Relaxed structures: TiPd3Zn2

One point defect at a time was put into TiPd3Zn2: Ti vacancy; Ti-on-Zn antisite; Pd vacancy (next to 4 Pd and 8 Zn). The perfect cell has 24 atoms. Its lattice was held, and the atoms relaxed.

TiPd3Zn2 (P4/mmm), spin-polarized, relaxed in PBEsol:
{"group": "P4/mmm", "cell": {"a": 2.846, "c": 10.468}, "sites": [["Pd", "1d", 0.5, 0.5, 0.5], ["Pd", "2h", 0.5, 0.5, 0.1766], ["Ti", "1a", 0, 0, 0], ["Zn", "2g", 0, 0, 0.3393]]}

A neutral Ti vacancy in TiPd3Zn2 (P4/mmm), 24-atom cell, spin-polarized, relaxed in r2SCAN:
{"group": "I4/mmm", "cell": {"a": 5.758, "c": 20.885}, "sites": [["Pd", "8f", 0.25, 0.25, 0.25], ["Pd", "16m", 0.2463, 0.2463, 0.0852], ["Ti", "2b", 0, 0, 0.5], ["Ti", "4c", 0, 0.5, 0], ["Zn", "4e", 0, 0, 0.1691], ["Zn", "4e", 0, 0, 0.3347], ["Zn", "8g", 0, 0.5, 0.1684]]}

A neutral Ti vacancy in TiPd3Zn2 (P4/mmm), 24-atom cell, spin-polarized, relaxed in PBEsol:
{"group": "I4/mmm", "cell": {"a": 5.693, "c": 20.935}, "sites": [["Pd", "8f", 0.25, 0.25, 0.25], ["Pd", "16m", 0.2459, 0.2459, 0.0845], ["Ti", "2b", 0, 0, 0.5], ["Ti", "4c", 0, 0.5, 0], ["Zn", "4e", 0, 0, 0.1689], ["Zn", "4e", 0, 0, 0.3348], ["Zn", "8g", 0, 0.5, 0.1682]]}

A neutral Ti-on-Zn antisite in TiPd3Zn2 (P4/mmm), 24-atom cell, spin-polarized, relaxed in r2SCAN:
{"group": "I4mm", "cell": {"a": 5.758, "c": 20.885}, "sites": [["Pd", "8c", 0.2482, 0.2482, 0.7502], ["Pd", "8c", 0.2496, 0.2496, 0.4104], ["Pd", "8c", 0.25, 0.25, 0.0895], ["Ti", "2a", 0, 0, 0.1716], ["Ti", "2a", 0, 0, 0.4969], ["Ti", "2a", 0, 0, 0.9998], ["Ti", "4b", 0, 0.5, 0.4997], ["Zn", "2a", 0, 0, 0.3295], ["Zn", "2a", 0, 0, 0.6693], ["Zn", "2a", 0, 0, 0.8326], ["Zn", "4b", 0, 0.5, 0.1699], ["Zn", "4b", 0, 0.5, 0.3304]]}

A neutral Ti-on-Zn antisite in TiPd3Zn2 (P4/mmm), 24-atom cell, spin-polarized, relaxed in PBEsol:
{"group": "I4mm", "cell": {"a": 5.693, "c": 20.935}, "sites": [["Pd", "8c", 0.2483, 0.2483, 0.7501], ["Pd", "8c", 0.2498, 0.2498, 0.0883], ["Pd", "8c", 0.2498, 0.2498, 0.4115], ["Ti", "2a", 0, 0, 0.1715], ["Ti", "2a", 0, 0, 0.4974], ["Ti", "2a", 0, 0, 0.9997], ["Ti", "4b", 0, 0.5, 0.4997], ["Zn", "2a", 0, 0, 0.33], ["Zn", "2a", 0, 0, 0.669], ["Zn", "2a", 0, 0, 0.8328], ["Zn", "4b", 0, 0.5, 0.1695], ["Zn", "4b", 0, 0.5, 0.3307]]}

A neutral Pd vacancy (next to 4 Pd and 8 Zn) in TiPd3Zn2 (P4/mmm), 24-atom cell, spin-polarized, relaxed in r2SCAN:
{"group": "I4/mmm", "cell": {"a": 5.758, "c": 20.885}, "sites": [["Pd", "2a", 0, 0, 0], ["Pd", "4c", 0, 0.5, 0], ["Pd", "4e", 0, 0, 0.1605], ["Pd", "4e", 0, 0, 0.3385], ["Pd", "8g", 0, 0.5, 0.1587], ["Ti", "8f", 0.25, 0.25, 0.25], ["Zn", "16m", 0.2443, 0.2443, 0.422]]}

A neutral Pd vacancy (next to 4 Pd and 8 Zn) in TiPd3Zn2 (P4/mmm), 24-atom cell, spin-polarized, relaxed in PBEsol:
{"group": "I4/mmm", "cell": {"a": 5.693, "c": 20.935}, "sites": [["Pd", "2a", 0, 0, 0], ["Pd", "4c", 0, 0.5, 0], ["Pd", "4e", 0, 0, 0.1613], ["Pd", "4e", 0, 0, 0.3375], ["Pd", "8g", 0, 0.5, 0.1598], ["Ti", "8f", 0.25, 0.25, 0.25], ["Zn", "16m", 0.2441, 0.2441, 0.4217]]}
